Relaxed structures: SrB2F8

In SrB2F8, one B atom in 8 was replaced by Al, Si or Zn. All runs used one cell of 44 atoms, in which the atoms and the lattice relaxed.

SrB2F8 (C2/m), relaxed in r2SCAN:
{"group": "C2/m", "cell": {"a": 11.886, "b": 4.893, "c": 4.645, "beta": 111.21}, "sites": [["B", "4i", 0.1532, 0.5, 0.6035], ["F", "4i", 0.0975, 0.5, 0.2778], ["F", "4i", 0.2219, 0, 0.3134], ["F", "8j", 0.1163, 0.2657, 0.7175], ["Sr", "2a", 0, 0, 0]]}

SrB2F8 (C2/m), relaxed in PBEsol:
{"group": "C2/m", "cell": {"a": 11.822, "b": 4.915, "c": 4.691, "beta": 110.72}, "sites": [["B", "4i", 0.1532, 0.5, 0.6082], ["F", "4i", 0.0986, 0.5, 0.2861], ["F", "4i", 0.2208, 0, 0.309], ["F", "8j", 0.1159, 0.2659, 0.7219], ["Sr", "2a", 0, 0, 0]]}

SrB2F8 (C2/m), relaxed in r2SCAN+D3(BJ)-ATM:
{"group": "C2/m", "cell": {"a": 11.867, "b": 4.878, "c": 4.621, "beta": 111.28}, "sites": [["B", "4i", 0.1533, 0.5, 0.6028], ["F", "4i", 0.0973, 0.5, 0.2754], ["F", "4i", 0.2217, 0, 0.3143], ["F", "8j", 0.1165, 0.2652, 0.7173], ["Sr", "2a", 0, 0, 0]]}

Al substituting for B in SrB2F8 (C2/m), 1 in 8, relaxed in r2SCAN:
44
Lattice="-1.6389 4.9602 4.3911 -1.6389 -4.9602 4.3911 11.9196 0 0.0441" pbc="T T T"
F 10.079 -1.354 1.253
F 1.811 0 1.307
F 6.739 0 1.282
F 10.079 1.354 1.253
Al 3.424 0 1.719
B 0.838 -2.468 2.655
B 6.865 0 2.679
B 0.838 2.468 2.655
F 2.204 -2.362 2.96
F 8.211 0 3.047
F 2.204 2.362 2.96
F 0.169 -1.341 3.146
F 0.169 1.341 3.146
F 0.294 -3.624 3.226
F 9.566 -2.481 3.182
F 6.234 -1.145 3.19
F 6.234 1.145 3.19
F 9.566 2.481 3.182
F 0.294 3.624 3.226
F 3.661 0 3.396
Sr 4.357 -2.374 4.412
Sr -1.605 0 4.39
Sr 4.357 2.374 4.412
F 2.612 -3.616 5.562
F -0.962 -2.423 5.648
F -0.962 2.423 5.648
F 2.612 3.616 5.562
F 8.457 -1.305 5.703
F 2.451 -1.14 5.686
F 5.011 0 5.681
F 2.451 1.14 5.686
F 8.457 1.305 5.703
F 6.474 -2.447 5.794
F 0.471 0 5.778
F 6.474 2.447 5.794
B 7.818 -2.468 6.161
B 1.813 0 6.176
B 7.818 2.468 6.161
B 5.092 0 7.092
F 6.436 0 7.462
F 4.467 -1.15 7.577
F 1.889 0 7.583
F 4.467 1.15 7.577
Sr 8.552 0 8.673

Al substituting for B in SrB2F8 (C2/m), 1 in 8, relaxed in PBEsol:
44
Lattice="-1.593 5.0115 4.4759 -1.593 -5.0115 4.4759 11.7807 0 0.1175" pbc="T T T"
F 1.809 0 1.325
F 6.7 0 1.423
Al 3.427 0 1.76
B 0.843 -2.493 2.748
B 0.843 2.493 2.748
B 6.828 0 2.814
F 2.212 -2.375 3.07
F 2.212 2.375 3.07
F 9.47 -2.567 3.235
F 0.166 -1.358 3.234
F 8.182 0 3.185
F 0.166 1.358 3.234
F 9.47 2.567 3.235
F 0.3 -3.651 3.33
F 6.199 -1.149 3.34
F 6.199 1.149 3.34
F 0.3 3.651 3.33
F 3.654 0 3.451
Sr 4.329 -2.327 4.548
Sr -1.55 0 4.474
Sr 4.329 2.327 4.548
F 2.66 -3.654 5.687
F 2.66 3.654 5.687
F 8.391 -3.627 5.801
F -0.896 -2.443 5.826
F 8.407 -1.317 5.8
F 2.444 -1.145 5.787
F 2.444 1.145 5.787
F 8.407 1.317 5.8
F -0.896 2.443 5.826
F 8.391 3.627 5.801
F 6.42 -2.461 5.928
F 0.461 0 5.867
F 4.968 0 5.893
F 6.42 2.461 5.928
B 7.77 -2.47 6.299
B 1.805 0 6.288
B 7.77 2.47 6.299
B 5.035 0 7.314
F 1.861 0 7.688
F 6.382 0 7.698
F 4.405 -1.156 7.793
F 4.405 1.156 7.793
Sr 8.498 0 8.925

Al substituting for B in SrB2F8 (C2/m), 1 in 8, relaxed in r2SCAN+D3(BJ)-ATM:
44
Lattice="-1.6382 4.9435 4.3657 -1.6382 -4.9435 4.3657 11.9067 0 0.0409" pbc="T T T"
F 10.066 -1.345 1.24
F 10.066 1.345 1.24
F 1.8 0 1.305
F 6.73 0 1.258
Al 3.413 0 1.71
B 0.839 -2.458 2.637
B 0.839 2.458 2.637
B 6.856 0 2.656
F 2.205 -2.352 2.938
F 2.205 2.352 2.938
F 8.201 0 3.023
F 0.171 -1.334 3.132
F 0.171 1.334 3.132
F 0.298 -3.615 3.209
F 9.552 -2.461 3.173
F 6.226 -1.144 3.165
F 6.226 1.144 3.165
F 9.552 2.461 3.173
F 0.298 3.615 3.209
F 3.654 0 3.384
Sr 4.351 -2.373 4.381
Sr -1.607 0 4.365
Sr 4.351 2.373 4.381
F 2.602 -3.602 5.528
F 2.602 3.602 5.528
F -0.964 -2.417 5.606
F 5.008 0 5.634
F -0.964 2.417 5.606
F 8.445 -1.297 5.678
F 2.444 -1.139 5.654
F 2.444 1.139 5.654
F 8.445 1.297 5.678
F 6.463 -2.441 5.759
F 0.465 0 5.751
F 6.463 2.441 5.759
B 7.805 -2.463 6.127
B 1.809 0 6.143
B 7.805 2.463 6.127
B 5.091 0 7.043
F 6.435 0 7.41
F 4.467 -1.15 7.528
F 4.467 1.15 7.528
F 1.889 0 7.55
Sr 8.543 0 8.614

Si substituting for B in SrB2F8 (C2/m), 1 in 8, spin-polarized, relaxed in r2SCAN:
44
Lattice="-1.6717 4.9776 4.3312 -1.6717 -4.9776 4.3312 11.9811 0 -0.0223" pbc="T T T"
F 10.104 -1.36 1.175
F 10.104 1.36 1.175
F 6.713 0 1.261
Si 3.553 0 1.42
F 4.392 -1.452 1.491
F 1.9 0 1.47
F 4.392 1.452 1.491
B 0.773 -2.506 2.646
B 6.951 0 2.647
B 0.773 2.506 2.646
F 8.327 0 2.89
F 2.124 -2.514 3.002
F 2.124 2.514 3.002
F 9.58 -2.514 3.082
F 0.148 -1.36 3.148
F 3.609 0 3.109
F 0.148 1.36 3.148
F 9.58 2.514 3.082
F 6.377 -1.14 3.219
F 6.377 1.14 3.219
Sr 4.375 -2.361 4.189
Sr 4.375 2.361 4.189
Sr -1.661 0 4.377
F 2.397 -1.135 5.441
F 2.397 1.135 5.441
F 8.415 -1.319 5.513
F 4.978 0 5.478
F 8.415 1.319 5.513
F -1.013 -2.463 5.571
F 6.445 -2.488 5.647
F -1.013 2.463 5.571
F 6.445 2.488 5.647
F 0.429 0 5.715
B 7.792 -2.475 6.005
B 1.802 0 5.984
B 7.792 2.475 6.005
B 5.092 0 6.891
F 6.44 0 7.244
F 4.473 -1.153 7.379
F 1.997 0 7.384
F 4.473 1.153 7.379
F -1.532 -1.323 7.477
F -1.532 1.323 7.477
Sr 8.525 0 8.572

Si substituting for B in SrB2F8 (C2/m), 1 in 8, spin-polarized, relaxed in PBEsol:
44
Lattice="-1.5903 5.0826 4.4374 -1.5903 -5.0826 4.4374 11.7335 0 0.107" pbc="T T T"
F 2.099 0 1.399
F 6.526 0 1.489
Si 3.737 0 1.553
F 4.26 -1.618 1.656
F 4.26 1.618 1.656
B 0.776 -2.566 2.753
B 0.776 2.566 2.753
B 6.837 0 2.861
F 8.226 0 3.043
F 2.116 -2.592 3.161
F 9.382 -2.586 3.186
F 0.155 -1.395 3.233
F 3.718 0 3.244
F 0.155 1.395 3.233
F 2.116 2.592 3.161
F 9.382 2.586 3.186
F 0.12 -3.711 3.255
F 0.12 3.711 3.255
F 6.291 -1.147 3.46
F 6.291 1.147 3.46
Sr 4.308 -2.356 4.364
Sr 4.308 2.356 4.364
Sr -1.595 0 4.464
F 2.393 -1.133 5.498
F 2.393 1.133 5.498
F 8.338 -3.669 5.72
F 8.306 -1.361 5.703
F 8.306 1.361 5.703
F 8.338 3.669 5.72
F -0.89 -2.509 5.784
F 6.336 -2.547 5.847
F 0.42 0 5.8
F 4.931 0 5.805
F -0.89 2.509 5.784
F 6.336 2.547 5.847
B 1.805 0 6.069
B 7.687 -2.519 6.219
B 7.687 2.519 6.219
B 5.037 0 7.219
F 1.993 0 7.458
F 6.393 0 7.582
F 4.418 -1.159 7.715
F 4.418 1.159 7.715
Sr 8.454 0 8.944

Si substituting for B in SrB2F8 (C2/m), 1 in 8, spin-polarized, relaxed in r2SCAN+D3(BJ)-ATM:
44
Lattice="-1.6731 4.9566 4.3028 -1.6731 -4.9566 4.3028 11.978 0 -0.027" pbc="T T T"
F 10.098 -1.349 1.164
F 6.716 0 1.234
F 10.098 1.349 1.164
Si 3.535 0 1.403
F 4.397 -1.436 1.47
F 1.883 0 1.467
F 4.397 1.436 1.47
B 0.774 -2.494 2.626
B 6.952 0 2.62
B 0.774 2.494 2.626
F 8.326 0 2.864
F 2.125 -2.503 2.978
F 2.125 2.503 2.978
F 9.576 -2.498 3.071
F 0.15 -1.35 3.131
F 3.594 0 3.091
F 0.15 1.35 3.131
F 9.576 2.498 3.071
F 6.377 -1.139 3.191
F 6.377 1.139 3.191
Sr 4.374 -2.357 4.158
Sr 4.374 2.357 4.158
Sr -1.662 0 4.351
F 2.392 -1.135 5.414
F 4.976 0 5.423
F 2.392 1.135 5.414
F -1.016 -2.459 5.523
F 8.409 -1.311 5.478
F 8.409 1.311 5.478
F -1.016 2.459 5.523
F 6.44 -2.478 5.61
F 6.44 2.478 5.61
F 0.424 0 5.688
B 7.785 -2.467 5.966
B 1.796 0 5.954
B 7.785 2.467 5.966
B 5.092 0 6.835
F 6.439 0 7.185
F 4.474 -1.152 7.322
F 4.474 1.152 7.322
F -1.532 -1.314 7.423
F 1.994 0 7.356
F -1.532 1.314 7.423
Sr 8.518 0 8.507

Zn substituting for B in SrB2F8 (C2/m), 1 in 8, spin-polarized, relaxed in r2SCAN:
44
Lattice="-1.65 4.9533 4.3972 -1.65 -4.9533 4.3972 12.0434 0 0.0541" pbc="T T T"
F 1.609 0 1.335
F 6.835 0 1.301
Zn 3.386 0 1.601
B 0.838 -2.476 2.702
B 7.02 0 2.684
B 0.838 2.476 2.702
F 2.206 -2.371 2.992
F 8.39 0 2.993
F 2.206 2.371 2.992
F 9.663 -2.475 3.176
F 0.163 -1.359 3.203
F 6.43 -1.143 3.241
F 6.43 1.143 3.241
F 0.163 1.359 3.203
F 9.663 2.475 3.176
F 0.305 -3.634 3.291
F 0.305 3.634 3.291
F 3.77 0 3.469
Sr 4.454 -2.26 4.319
Sr 4.454 2.26 4.319
Sr -1.622 0 4.376
F 8.552 -3.586 5.637
F 8.552 3.586 5.637
F 2.787 -3.49 5.681
F -0.988 -2.392 5.705
F 8.554 -1.285 5.726
F 2.439 -1.124 5.66
F 5.063 0 5.686
F 2.439 1.124 5.66
F 8.554 1.285 5.726
F -0.988 2.392 5.705
F 2.787 3.49 5.681
F 6.574 -2.44 5.779
F 0.444 0 5.802
F 6.574 2.44 5.779
B 7.911 -2.461 6.157
B 1.781 0 6.187
B 7.911 2.461 6.157
B 5.105 0 7.098
F 6.437 0 7.498
F 4.467 -1.15 7.559
F 1.883 0 7.583
F 4.467 1.15 7.559
Sr 8.592 0 8.589

Zn substituting for B in SrB2F8 (C2/m), 1 in 8, spin-polarized, relaxed in PBEsol:
44
Lattice="-1.5864 5.0211 4.4979 -1.5864 -5.0211 4.4979 11.8601 0 0.1608" pbc="T T T"
F 1.658 0 1.321
F 6.767 0 1.496
Zn 3.435 0 1.692
B 0.841 -2.509 2.809
B 0.841 2.509 2.809
B 6.978 0 2.875
F 2.204 -2.412 3.145
F 8.362 0 3.15
F 2.204 2.412 3.145
F 9.538 -2.609 3.238
F 9.538 2.609 3.238
F 0.163 -1.378 3.304
F 0.163 1.378 3.304
F 0.282 -3.67 3.377
F 6.404 -1.147 3.45
F 6.404 1.147 3.45
F 0.282 3.67 3.377
F 3.774 0 3.583
Sr 4.414 -2.219 4.483
Sr -1.549 0 4.478
Sr 4.414 2.219 4.483
F 8.482 -3.615 5.839
F 8.487 -1.308 5.816
F 2.426 -1.126 5.791
F 2.426 1.126 5.791
F 8.487 1.308 5.816
F 8.482 3.615 5.839
F 2.874 -3.51 5.883
F 6.499 -2.46 5.949
F -0.883 -2.444 5.908
F 0.429 0 5.928
F -0.883 2.444 5.908
F 6.499 2.46 5.949
F 2.874 3.51 5.883
F 4.996 0 5.955
B 7.845 -2.46 6.324
B 1.767 0 6.335
B 7.845 2.46 6.324
B 5.039 0 7.376
F 1.853 0 7.722
F 4.398 -1.155 7.84
F 6.377 0 7.78
F 4.398 1.155 7.84
Sr 8.523 0 8.938

Zn substituting for B in SrB2F8 (C2/m), 1 in 8, spin-polarized, relaxed in r2SCAN+D3(BJ)-ATM:
44
Lattice="-1.6524 4.9368 4.3598 -1.6524 -4.9368 4.3598 12.0395 0 0.0457" pbc="T T T"
F 1.596 0 1.332
F 6.826 0 1.264
Zn 3.375 0 1.571
B 7.015 0 2.647
B 0.839 -2.469 2.678
B 0.839 2.469 2.678
F 2.208 -2.364 2.957
F 8.383 0 2.953
F 2.208 2.364 2.957
F 9.653 -2.452 3.164
F 0.166 -1.354 3.182
F 6.427 -1.142 3.204
F 6.427 1.142 3.204
F 0.166 1.354 3.182
F 9.653 2.452 3.164
F 0.312 -3.627 3.271
F 0.312 3.627 3.271
F 3.758 0 3.437
Sr 4.45 -2.264 4.267
Sr -1.627 0 4.339
Sr 4.45 2.264 4.267
F 8.546 -3.578 5.583
F 2.779 -3.476 5.633
F -0.998 -2.38 5.645
F 2.434 -1.123 5.608
F 5.069 0 5.612
F 2.434 1.123 5.608
F -0.998 2.38 5.645
F 2.779 3.476 5.633
F 8.546 3.578 5.583
F 6.567 -2.437 5.726
F 8.544 -1.277 5.689
F 8.544 1.277 5.689
F 6.567 2.437 5.726
F 0.442 0 5.756
B 7.901 -2.459 6.107
B 1.778 0 6.134
B 7.901 2.459 6.107
B 5.104 0 7.022
F 6.433 0 7.428
F 4.464 -1.15 7.479
F 1.883 0 7.531
F 4.464 1.15 7.479
Sr 8.587 0 8.499
